Relaxed structures: Sm3InN

In Sm3InN, one N atom in 8 was replaced by O or P. All runs used one cell of 40 atoms, in which the atoms and the lattice relaxed.

Sm3InN (Pm-3m), spin-polarized, relaxed in PBEsol:
{"group": "Pm-3m", "cell": {"a": 4.912}, "sites": [["In", "1a", 0, 0, 0], ["N", "1b", 0.5, 0.5, 0.5], ["Sm", "3c", 0, 0.5, 0.5]]}

O substituting for N in Sm3InN (Pm-3m), 1 in 8, spin-polarized, relaxed in PBEsol:
{"group": "Pm-3m", "cell": {"a": 9.824}, "sites": [["In", "8g", 0.2494, 0.2494, 0.2494], ["N", "1b", 0.5, 0.5, 0.5], ["N", "3c", 0, 0.5, 0.5], ["N", "3d", 0, 0, 0.5], ["O", "1a", 0, 0, 0], ["Sm", "6e", 0, 0, 0.253], ["Sm", "6f", 0.2502, 0.5, 0.5], ["Sm", "12h", 0, 0.2506, 0.5]]}

P substituting for N in Sm3InN (Pm-3m), 1 in 8, spin-polarized, relaxed in PBEsol:
{"group": "Pm-3m", "cell": {"a": 9.954}, "sites": [["In", "8g", 0.2507, 0.2507, 0.2507], ["N", "1b", 0.5, 0.5, 0.5], ["N", "3c", 0, 0.5, 0.5], ["N", "3d", 0, 0, 0.5], ["P", "1a", 0, 0, 0], ["Sm", "6e", 0, 0, 0.2688], ["Sm", "6f", 0.2514, 0.5, 0.5], ["Sm", "12h", 0, 0.2541, 0.5]]}
